Relaxed structures: HfTiN2

Shear strain was applied to HfTiN2 between [010] and [001]. The strain is the decrease of the right angle between them, in hundredths of a radian. Indices refer to the conventional cell of the ordered crystal (Pmmn). On the hexagonal axes of the simpler crystal in which Ti and Hf aren't told apart, [001] is of the type <10-10> and [010] is of the type <0001>. Only the atoms relaxed in the strained cells.

HfTiN2 (Pmmn), +1.2% shear strain between [010] and [001], relaxed in PBE (VASP):
{"group": "P2_1/m", "cell": {"a": 5.267, "b": 3.062, "c": 5.303, "beta": 90.69}, "sites": [["Hf", "2e", 0.0859, 0.25, 0.2506], ["N", "2e", 0.258, 0.75, 0.9986], ["N", "2e", 0.2584, 0.75, 0.5033], ["Ti", "2e", 0.4172, 0.25, 0.7511]]}

HfTiN2 (Pmmn), +2.4% shear strain between [010] and [001], relaxed in PBE (VASP):
{"group": "P2_1/m", "cell": {"a": 5.267, "b": 3.062, "c": 5.303, "beta": 91.38}, "sites": [["Hf", "2e", 0.0861, 0.25, 0.2511], ["N", "2e", 0.2578, 0.75, 0.9995], ["N", "2e", 0.2586, 0.75, 0.5043], ["Ti", "2e", 0.4169, 0.25, 0.7524]]}

HfTiN2 (Pmmn), +3.6% shear strain between [010] and [001], relaxed in PBE (VASP):
{"group": "P2_1/m", "cell": {"a": 5.267, "b": 3.062, "c": 5.304, "beta": 92.06}, "sites": [["Hf", "2e", 0.0863, 0.25, 0.2517], ["N", "2e", 0.2575, 0.75, 0.0004], ["N", "2e", 0.2588, 0.75, 0.5053], ["Ti", "2e", 0.4164, 0.25, 0.7536]]}
